Relaxed structures: Tm2O2Se

In Tm2O2Se, every Tm atom was replaced by Sc, Sm, Dy or Lu. Each began in the structure of Tm2O2Se, and the atoms and the lattice relaxed within its symmetry.

Tm2O2Se (P-3m1), spin-polarized, relaxed in HSE06:
{"group": "P-3m1", "cell": {"a": 3.79, "c": 6.719}, "sites": [["O", "2d", "1/3", "2/3", 0.6253], ["Se", "1a", 0, 0, 0], ["Tm", "2d", "1/3", "2/3", 0.2918]]}

Tm2O2Se (P-3m1), spin-polarized, relaxed in HSEsol:
{"group": "P-3m1", "cell": {"a": 3.755, "c": 6.655}, "sites": [["O", "2d", "1/3", "2/3", 0.6256], ["Se", "1a", 0, 0, 0], ["Tm", "2d", "1/3", "2/3", 0.2914]]}

Sc2O2Se (P-3m1), relaxed in PBEsol:
{"group": "P-3m1", "cell": {"a": 3.55, "c": 6.414}, "sites": [["O", "2d", "1/3", "2/3", 0.6265], ["Sc", "2d", "1/3", "2/3", 0.2957], ["Se", "1a", 0, 0, 0]]}

Sc2O2Se (P-3m1), relaxed in HSE06:
{"group": "P-3m1", "cell": {"a": 3.572, "c": 6.447}, "sites": [["O", "2d", "1/3", "2/3", 0.6255], ["Sc", "2d", "1/3", "2/3", 0.2963], ["Se", "1a", 0, 0, 0]]}

Sc2O2Se (P-3m1), relaxed in HSEsol:
{"group": "P-3m1", "cell": {"a": 3.543, "c": 6.394}, "sites": [["O", "2d", "1/3", "2/3", 0.6257], ["Sc", "2d", "1/3", "2/3", 0.296], ["Se", "1a", 0, 0, 0]]}

Sm2O2Se (P-3m1), spin-polarized, relaxed in PBEsol:
{"group": "P-3m1", "cell": {"a": 3.874, "c": 6.871}, "sites": [["O", "2d", "1/3", "2/3", 0.6256], ["Se", "1a", 0, 0, 0], ["Sm", "2d", "1/3", "2/3", 0.2907]]}

Sm2O2Se (P-3m1), spin-polarized, relaxed in HSE06:
{"group": "P-3m1", "cell": {"a": 3.939, "c": 6.896}, "sites": [["O", "2d", "1/3", "2/3", 0.6242], ["Se", "1a", 0, 0, 0], ["Sm", "2d", "1/3", "2/3", 0.2904]]}

Sm2O2Se (P-3m1), spin-polarized, relaxed in HSEsol:
{"group": "P-3m1", "cell": {"a": 3.903, "c": 6.833}, "sites": [["O", "2d", "1/3", "2/3", 0.6246], ["Se", "1a", 0, 0, 0], ["Sm", "2d", "1/3", "2/3", 0.2899]]}

Dy2O2Se (P-3m1), spin-polarized, relaxed in PBEsol:
{"group": "P-3m1", "cell": {"a": 3.793, "c": 6.751}, "sites": [["Dy", "2d", "1/3", "2/3", 0.292], ["O", "2d", "1/3", "2/3", 0.6259], ["Se", "1a", 0, 0, 0]]}

Dy2O2Se (P-3m1), spin-polarized, relaxed in HSE06:
{"group": "P-3m1", "cell": {"a": 3.836, "c": 6.816}, "sites": [["Dy", "2d", "1/3", "2/3", 0.2929], ["O", "2d", "1/3", "2/3", 0.6251], ["Se", "1a", 0, 0, 0]]}

Dy2O2Se (P-3m1), spin-polarized, relaxed in HSEsol:
{"group": "P-3m1", "cell": {"a": 3.801, "c": 6.742}, "sites": [["Dy", "2d", "1/3", "2/3", 0.2924], ["O", "2d", "1/3", "2/3", 0.6253], ["Se", "1a", 0, 0, 0]]}

Lu2O2Se (P-3m1), relaxed in PBEsol:
{"group": "P-3m1", "cell": {"a": 3.716, "c": 6.639}, "sites": [["Lu", "2d", "1/3", "2/3", 0.2909], ["O", "2d", "1/3", "2/3", 0.6263], ["Se", "1a", 0, 0, 0]]}

Lu2O2Se (P-3m1), relaxed in HSE06:
{"group": "P-3m1", "cell": {"a": 3.752, "c": 6.703}, "sites": [["Lu", "2d", "1/3", "2/3", 0.2919], ["O", "2d", "1/3", "2/3", 0.6256], ["Se", "1a", 0, 0, 0]]}

Lu2O2Se (P-3m1), relaxed in HSEsol:
{"group": "P-3m1", "cell": {"a": 3.717, "c": 6.64}, "sites": [["Lu", "2d", "1/3", "2/3", 0.2915], ["O", "2d", "1/3", "2/3", 0.6258], ["Se", "1a", 0, 0, 0]]}

Sc2O2Se (P-3m1), held on the lattice of Tm2O2Se, relaxed in PBEsol:
{"group": "P-3m1", "cell": {"a": 3.736, "c": 6.784}, "sites": [["O", "2d", "1/3", "2/3", 0.6201], ["Sc", "2d", "1/3", "2/3", 0.3049], ["Se", "1a", 0, 0, 0]]}

Sc2O2Se (P-3m1), held on the lattice of Tm2O2Se, relaxed in HSE06:
{"group": "P-3m1", "cell": {"a": 3.79, "c": 6.719}, "sites": [["O", "2d", "1/3", "2/3", 0.6182], ["Sc", "2d", "1/3", "2/3", 0.3056], ["Se", "1a", 0, 0, 0]]}

Sc2O2Se (P-3m1), held on the lattice of Tm2O2Se, relaxed in HSEsol:
{"group": "P-3m1", "cell": {"a": 3.755, "c": 6.656}, "sites": [["O", "2d", "1/3", "2/3", 0.6191], ["Sc", "2d", "1/3", "2/3", 0.3048], ["Se", "1a", 0, 0, 0]]}
